Computed properties of Ca2PbCl6 (P-31c)

Ca2PbCl6 was derived from Ca2PbI6 (P-31m) by replacing I by Cl, then rearranging the Ca and Pb atoms into a pattern of space group P-31c.

VASP relaxed the cell in HSE06+D3, with PBE PAW potentials (Cl, Ca_sv, Pb_d), a 450 eV cutoff, Gaussian smearing of 0.02 eV, 25% exact exchange screened at 0.2 1/Å, and energies, forces and stresses corrected to twice the k-points along each axis by r2SCAN's change. A copy was also relaxed with r2SCAN+D3(BJ) (VASP).

Computing times, on virtual CPUs of a shared Intel Xeon server
Method | k-points | One run
HSE06+D3 (VASP) | 2×2×2 | 5.3 min on 12 CPUs
r2SCAN+D3(BJ) (VASP) | 3×3×2 | 5.3 min on 2 CPUs
r2SCAN (VASP) | 3×3×2 | 6.7 min on 2 CPUs
HLE17 (VASP) | 3×3×2 | 30 min on 2 CPUs
DD-r2SCANH (VASP) | 2×2×1 | 2.3 min on 6 CPUs
One run is the wall time to compute the 18-atom cell from scratch, at fixed geometry with those k-points, plus any analysis of its bands, orbitals and charges, which differs between methods. One run of DD-r2SCANH (VASP) leaves out the run for its permittivity. Semilocal runs correct the energies, forces and stresses of HSE06+D3 (VASP) for a coarse k-mesh, and a single run's time leaves them out.

Spin-orbit coupling is left out of the properties listed below, though the crystal holds Pb. HSE06+D3 (VASP): In tests on layered crystals, this functional mostly had a layer's own lattice within 1%, but put the layers 2 to 3% too far apart. The HSE06+D3 k-mesh is coarse, which can put its gap about 0.05 eV off.

The crystal is trigonal (P-31c). Its primitive cell in extended XYZ format, in Å:
18
Lattice="3.6297 6.2867 0 -7.2593 0 0 0 0 11.7275" pbc="T T T"
Ca -3.63 2.096 0
Ca -3.63 2.096 5.864
Ca 0 4.191 0
Ca 0 0 5.864
Pb 0 4.191 5.864
Pb 0 0 0
Cl 1.263 2.192 1.413
Cl -5.997 2 7.277
Cl -4.73 4.194 4.45
Cl 2.363 4.098 10.314
Cl 1.1 6.284 1.413
Cl -2.363 0.094 7.277
Cl -4.896 0.094 4.45
Cl -1.1 6.284 10.314
Cl -2.363 4.098 1.413
Cl -2.529 4.194 7.277
Cl -1.263 2 4.45
Cl -1.263 2.192 10.314

Property | HSE06+D3 | r2SCAN+D3(BJ)
Band gap (eV) | 5.33 | 4.72
Formation energy (eV/atom) | n/a | −2.293
Volume per atom (Å³) | 29.73 | 28.62

In HSE06+D3 the valence edge is mainly Cl p and Pb s; the conduction edge is mainly Pb p and Cl p. The hybrid DD-r2SCANH in the program VASP disagrees on the band gap, giving 6.67 eV.

At 0 K, the machine-learned potential PET-OMAD-S+D3(BJ) finds a vibration that is very soft or unstable.